C8H6N2O2Te4 (P-1)

C8H6N2O2Te4 was derived from C8H6N2O2S4 (P-1) by replacing S by Te.

Structure relaxed by r2SCAN+D3(BJ) in our DFT code.

Computing times, on virtual CPUs of a shared AMD EPYC server
Method | k-points | One run
r2SCAN+D3(BJ) (our DFT code) | 6×6×3 | 4.5 min on 1 CPU
r2SCAN+D3(BJ) (VASP) | 6×6×3 | not given
r2SCAN+D3(BJ)-ATM (our DFT code) | 6×6×3 | 1.8 min on 1 CPU
HSE06+D3(BJ) (our DFT code) | 6×6×3 | 15 min on 12 CPUs
One run is the wall time to compute the 22-atom cell from scratch, at fixed geometry with those k-points, plus any analysis of its bands, orbitals and charges, which differs between methods.

An atom moved by 1.1 Å as the cell relaxed, so its bonds may not be those that it was built with. The cell's proportions changed by 47% as it relaxed. The formation energy's elemental references include diamond-cubic C. The density of states is a broadened average over interpolated bands, and can be 20% or more from the value at the Fermi level itself.

The crystal is triclinic, P-1 (No. 2), with a = 4.242 Å, b = 6.834 Å, c = 11.494 Å, α = 76.7°, β = 88.2°, γ = 80.2°. Its sites are H 2i (0.269, 0.148, 0.9117), 2i (0.051, 0.899, 0.1697), 2i (0.353, 0.006, 0.7984); C 2i (0.415, 0.495, 0.5516), 2i (0.415, 0.304, 0.6361), 2i (0.059, 0.502, 0.7462), 2i (0.195, 0.131, 0.8250); N 2i (0.216, 0.317, 0.7348); O 2i (0.576, 0.141, 0.6234); Te 2i (0.145, 0.738, 0.6045), 2i (0.226, 0.441, 0.1150).

Property | r2SCAN+D3(BJ)
Formation energy (eV/atom) | 0.002
Volume per atom (Å³) | 14.53
Density of states within 0.4 eV of E_F (states/eV per atom) | 0.09

It has no band gap in r2SCAN+D3(BJ), and the states at the Fermi level are mainly Te p and C p. It has none in HSE06+D3(BJ) either.